Crystal record: Ge3Sb4 (P31c)

Ge3Sb4 was modelled from Si3N4 (P31c) by replacing Si by Ge, then replacing N by Sb.

Structure relaxed by PBEsol in a DFT program. Relaxed separately: the machine-learned potential SevenNet-l3i5 and r2SCAN.

Computing times, on virtual CPUs of a shared Intel Xeon (Granite Rapids) server
Method | k-points | One run
PBEsol | 3×2×2 | 2.4 min on 4 CPUs
r2SCAN | 3×2×2 | 93 s on 2 CPUs
SevenNet-l3i5 | n/a | under 1 s on 1 CPU
One run is the wall time to compute the 28-atom cell from scratch, at fixed geometry with those k-points, plus any analysis of its bands, orbitals and charges, which differs between methods.

An atom moved by 1.3 Å as the cell relaxed, so its bonds may not be those that it was built with.

Property | Method and value
Formation energy (eV/atom) | PBEsol gives 0.204, SevenNet-l3i5 gives 0.178, r2SCAN gives 0.220
Volume per atom (Å³) | PBEsol gives 30.29, SevenNet-l3i5 gives 31.85, r2SCAN gives 31.55
Bulk modulus (GPa) | SevenNet-l3i5 gives 22

It has no band gap in PBEsol.

At 0 K, SevenNet-l3i5 finds no imaginary vibration in a supercell of 56 atoms. In PBEsol it is unstable against its elements.

{"space_group": "P31c (No. 159)", "abc_angstrom": [11.15, 11.15, 7.878], "angles": [90, 90, 120], "sites": [["Sb", "6c", 0.3253, 0.3245, 0.4016], ["Sb", "2a", 0, 0, 0.1635], ["Sb", "6c", 0.3857, 0.0983, 0.2998], ["Sb", "2b", 0.3333, 0.6667, 0.0338], ["Ge", "6c", 0.0698, 0.5561, 0.1538], ["Ge", "6c", 0.2406, 0.0675, 0.011]]}